Relaxed structures: In7AlSb8

In In7AlSb8, every Sb atom was replaced by N, P or As. Each began in the structure of In7AlSb8, and the atoms and the lattice relaxed within its symmetry.

In7AlSb8 (Amm2), relaxed in r2SCAN:
{"group": "Amm2", "cell": {"a": 9.204, "b": 9.208, "c": 12.986}, "sites": [["Al", "2b", 0.5, 0, 0.5005], ["In", "2a", 0, 0, 0.4998], ["In", "2a", 0, 0, 0.9996], ["In", "2b", 0.5, 0, 0.9997], ["In", "8f", 0.2538, 0.2494, 0.75], ["Sb", "4c", 0.25, 0, 0.1251], ["Sb", "4c", 0.2604, 0, 0.6208], ["Sb", "4d", 0, 0.249, 0.8732], ["Sb", "4e", 0.5, 0.2404, 0.3812]]}

In7AlSb8 (Amm2), relaxed in r2SCAN+D3(BJ):
{"group": "Amm2", "cell": {"a": 9.157, "b": 9.16, "c": 12.917}, "sites": [["Al", "2b", 0.5, 0, 0.5004], ["In", "2a", 0, 0, 0.4999], ["In", "2a", 0, 0, 0.9996], ["In", "2b", 0.5, 0, 0.9996], ["In", "8f", 0.2538, 0.2493, 0.75], ["Sb", "4c", 0.2501, 0, 0.1252], ["Sb", "4c", 0.2604, 0, 0.6208], ["Sb", "4d", 0, 0.249, 0.8731], ["Sb", "4e", 0.5, 0.2404, 0.3812]]}

In7AlN8 (Amm2), relaxed in PBEsol:
{"group": "Amm2", "cell": {"a": 6.949, "b": 6.943, "c": 9.8}, "sites": [["Al", "2b", 0.5, 0, 0.5009], ["In", "2a", 0, 0, 0.5007], ["In", "2a", 0, 0, 0.9999], ["In", "2b", 0.5, 0, 0.9984], ["In", "8f", 0.257, 0.2496, 0.7501], ["N", "4c", 0.2506, 0, 0.1246], ["N", "4c", 0.2732, 0, 0.6156], ["N", "4d", 0, 0.2488, 0.8714], ["N", "4e", 0.5, 0.228, 0.3882]]}

In7AlP8 (Amm2), relaxed in PBEsol:
{"group": "Amm2", "cell": {"a": 8.242, "b": 8.242, "c": 11.631}, "sites": [["Al", "2b", 0.5, 0, 0.5007], ["In", "2a", 0, 0, 0.4999], ["In", "2a", 0, 0, 0.9995], ["In", "2b", 0.5, 0, 0.9996], ["In", "8f", 0.2546, 0.2494, 0.75], ["P", "4c", 0.2501, 0, 0.125], ["P", "4c", 0.2629, 0, 0.6197], ["P", "4d", 0, 0.2489, 0.8728], ["P", "4e", 0.5, 0.2381, 0.3826]]}

In7AlP8 (Amm2), relaxed in r2SCAN+D3(BJ):
{"group": "Amm2", "cell": {"a": 8.241, "b": 8.241, "c": 11.634}, "sites": [["Al", "2b", 0.5, 0, 0.5007], ["In", "2a", 0, 0, 0.5001], ["In", "2a", 0, 0, 0.9996], ["In", "2b", 0.5, 0, 0.9995], ["In", "8f", 0.2547, 0.2494, 0.75], ["P", "4c", 0.2501, 0, 0.1249], ["P", "4c", 0.2635, 0, 0.6196], ["P", "4d", 0, 0.2489, 0.8727], ["P", "4e", 0.5, 0.2375, 0.3829]]}

In7AlAs8 (Amm2), relaxed in r2SCAN:
{"group": "Amm2", "cell": {"a": 8.563, "b": 8.563, "c": 12.084}, "sites": [["Al", "2b", 0.5, 0, 0.5007], ["As", "4c", 0.25, 0, 0.125], ["As", "4c", 0.2628, 0, 0.6198], ["As", "4d", 0, 0.2488, 0.8727], ["As", "4e", 0.5, 0.2381, 0.3826], ["In", "2a", 0, 0, 0.4999], ["In", "2a", 0, 0, 0.9995], ["In", "2b", 0.5, 0, 0.9997], ["In", "8f", 0.2546, 0.2494, 0.75]]}

In7AlAs8 (Amm2), relaxed in PBEsol:
{"group": "Amm2", "cell": {"a": 8.53, "b": 8.547, "c": 12.06}, "sites": [["Al", "2b", 0.5, 0, 0.5005], ["As", "4c", 0.25, 0, 0.1253], ["As", "4c", 0.2622, 0, 0.62], ["As", "4d", 0, 0.249, 0.873], ["As", "4e", 0.5, 0.2387, 0.3826], ["In", "2a", 0, 0, 0.4997], ["In", "2a", 0, 0, 0.9992], ["In", "2b", 0.5, 0, 0.9995], ["In", "8f", 0.2546, 0.2492, 0.7498]]}

In7AlAs8 (Amm2), held on the lattice of In7AlSb8, relaxed in r2SCAN:
{"group": "Amm2", "cell": {"a": 9.203, "b": 9.208, "c": 12.988}, "sites": [["Al", "2b", 0.5, 0, 0.5011], ["As", "4c", 0.2498, 0, 0.1251], ["As", "4c", 0.2629, 0, 0.6203], ["As", "4d", 0, 0.2484, 0.8729], ["As", "4e", 0.5, 0.2387, 0.3824], ["In", "2a", 0, 0, 0.4976], ["In", "2a", 0, 0, 0.9989], ["In", "2b", 0.5, 0, 0.0016], ["In", "8f", 0.2546, 0.2493, 0.2499]]}

In7AlAs8 (Amm2), held on the lattice of In7AlSb8, relaxed in PBEsol:
{"group": "Amm2", "cell": {"a": 9.15, "b": 9.176, "c": 12.93}, "sites": [["Al", "2b", 0.5, 0, 0.5009], ["As", "4c", 0.2498, 0, 0.1253], ["As", "4c", 0.2622, 0, 0.6205], ["As", "4d", 0, 0.2485, 0.8731], ["As", "4e", 0.5, 0.2392, 0.3822], ["In", "2a", 0, 0, 0.4977], ["In", "2a", 0, 0, 0.9988], ["In", "2b", 0.5, 0, 0.0014], ["In", "8f", 0.2545, 0.2494, 0.2498]]}
